Y6PbSn (P4/mmm)

Y6PbSn was derived from La6PbSn (P4/mmm; itself made from La3Sn by substitution) by replacing La by Y.

The geometry is from PBE (VASP, 500 eV cutoff) under symmetry constraints. Values from the machine-learned potential SevenNet-l3i5 and LDA (GPAW) follow a separate relaxation.

Computing times, on virtual CPUs of a shared server
Method | k-points | One run
PBE (VASP) | 7×7×4 | not given
LDA (GPAW) | 7×7×4 | 92 s on 8 CPUs
r2SCAN (VASP) | 7×7×4 | not given
SevenNet-l3i5 | n/a | 3 s on 1 CPU
One run is the wall time to compute the 8-atom cell from scratch, at fixed geometry with those k-points, plus any analysis of its bands, orbitals and charges, which differs between methods.

The density of states is a broadened average over interpolated bands, and can be 20% or more from the value at the Fermi level itself.

Property | Method and value
Formation energy (eV/atom) | PBE gives −0.348, SevenNet-l3i5 gives −0.354, LDA gives −0.447
Volume per atom (Å³) | PBE gives 28.65, SevenNet-l3i5 gives 28.85, LDA gives 26.17
Bulk modulus (GPa) | SevenNet-l3i5 gives 46
Density of states at E_F (states/eV per atom) | PBE gives 1.52, LDA gives 1.35
Shear modulus (GPa) | SevenNet-l3i5 gives 13
Highest phonon at Γ (cm⁻¹) | SevenNet-l3i5 gives 137

It has no band gap in PBE, and the states at the Fermi level are mainly Y d.

At 0 K, local-orbital PBE in the program CP2K finds no imaginary vibration at the zone centre, though SevenNet-l3i5 finds it unstable, with imaginary vibration in a supercell of 32 atoms (down to 60i cm⁻¹).

The crystal is tetragonal (P4/mmm). Its primitive cell in fractional coordinates:
a, b, c = 4.859, 4.859, 9.708 Å; α, β, γ = 90°, 90°, 90°
Sn 0 0 0.5
Y 0.5 0 0.2539
Y 0 0.5 0.2539
Y 0.5 0.5 0
Y 0.5 0 0.7461
Y 0 0.5 0.7461
Y 0.5 0.5 0.5
Pb 0 0 0